Relaxed structures: GaAl3As4

In GaAl3As4, every As atom was replaced by P or Sb. Each began in the structure of GaAl3As4, and the atoms and the lattice relaxed within its symmetry.

GaAl3As4 (Cm), relaxed in PBEsol (VASP):
{"group": "Cm", "cell": {"a": 13.313, "b": 4.016, "c": 6.951, "beta": 100.05}, "sites": [["Al", "2a", 0.0001, 0.5, 0.4996], ["Al", "2a", 0.0002, 0, 0.0003], ["Al", "2a", 0.2497, 0, 0.7503], ["As", "2a", 0.0622, 0, 0.6873], ["As", "2a", 0.0627, 0.5, 0.1874], ["As", "2a", 0.3125, 0, 0.4375], ["As", "2a", 0.3126, 0.5, 0.9376], ["Ga", "2a", 0.25, 0.5, 0.25]]}

GaAl3As4 (Cm), relaxed in AM05 (SIESTA):
{"group": "Cm", "cell": {"a": 13.394, "b": 4.04, "c": 6.993, "beta": 100.05}, "sites": [["Al", "2a", 0.0001, 0, 0.0001], ["Al", "2a", 0.0002, 0.5, 0.4998], ["Al", "2a", 0.2497, 0, 0.7503], ["As", "2a", 0.0622, 0, 0.6874], ["As", "2a", 0.0623, 0.5, 0.1872], ["As", "2a", 0.3126, 0.5, 0.937], ["As", "2a", 0.3128, 0, 0.4383], ["Ga", "2a", 0.25, 0.5, 0.2499]]}

GaAl3P4 (Cm), relaxed in AM05 (SIESTA):
{"group": "Cm", "cell": {"a": 12.874, "b": 3.883, "c": 6.722, "beta": 100.04}, "sites": [["Al", "2a", 0.0001, 0, 0.0002], ["Al", "2a", 0.0001, 0.5, 0.4997], ["Al", "2a", 0.2498, 0, 0.7501], ["Ga", "2a", 0.25, 0.5, 0.2501], ["P", "2a", 0.0622, 0, 0.6873], ["P", "2a", 0.0625, 0.5, 0.1873], ["P", "2a", 0.3126, 0.5, 0.9373], ["P", "2a", 0.3127, 0, 0.4379]]}

GaAl3Sb4 (Cm), relaxed in PBEsol (VASP):
{"group": "Cm", "cell": {"a": 14.435, "b": 4.355, "c": 7.537, "beta": 100.06}, "sites": [["Al", "2a", 0.0003, 0, 0.0008], ["Al", "2a", 0.2498, 0, 0.7502], ["Al", "2a", 0.4999, 0, 0.4991], ["Ga", "2a", 0.2501, 0.5, 0.2501], ["Sb", "2a", 0.062, 0, 0.6873], ["Sb", "2a", 0.0636, 0.5, 0.1877], ["Sb", "2a", 0.312, 0, 0.436], ["Sb", "2a", 0.3124, 0.5, 0.9389]]}

GaAl3Sb4 (Cm), relaxed in AM05 (SIESTA):
{"group": "Cm", "cell": {"a": 14.503, "b": 4.375, "c": 7.572, "beta": 100.05}, "sites": [["Al", "2a", 0, 0.5, 0.4994], ["Al", "2a", 0.0003, 0, 0.0006], ["Al", "2a", 0.2497, 0, 0.7502], ["Ga", "2a", 0.2501, 0.5, 0.2499], ["Sb", "2a", 0.0621, 0, 0.6874], ["Sb", "2a", 0.0631, 0.5, 0.1876], ["Sb", "2a", 0.3123, 0, 0.4368], ["Sb", "2a", 0.3125, 0.5, 0.9381]]}

GaAl3P4 (Cm), held on the lattice of GaAl3As4, relaxed in PBEsol (VASP):
{"group": "Cm", "cell": {"a": 13.313, "b": 4.016, "c": 6.951, "beta": 100.05}, "sites": [["Al", "2a", 0.0001, 0.5, 0.4997], ["Al", "2a", 0.0002, 0, 0.0003], ["Al", "2a", 0.2498, 0, 0.7502], ["Ga", "2a", 0.25, 0.5, 0.2499], ["P", "2a", 0.0623, 0, 0.6874], ["P", "2a", 0.0625, 0.5, 0.1874], ["P", "2a", 0.3126, 0.5, 0.9374], ["P", "2a", 0.3126, 0, 0.4376]]}

GaAl3P4 (Cm), held on the lattice of GaAl3As4, relaxed in AM05 (SIESTA):
{"group": "Cm", "cell": {"a": 13.395, "b": 4.04, "c": 6.993, "beta": 100.05}, "sites": [["Al", "2a", 0.0001, 0, 0], ["Al", "2a", 0.0002, 0.5, 0.5], ["Al", "2a", 0.2498, 0, 0.7502], ["Ga", "2a", 0.25, 0.5, 0.2499], ["P", "2a", 0.062, 0.5, 0.1872], ["P", "2a", 0.0624, 0, 0.6874], ["P", "2a", 0.3126, 0.5, 0.9367], ["P", "2a", 0.3129, 0, 0.4385]]}
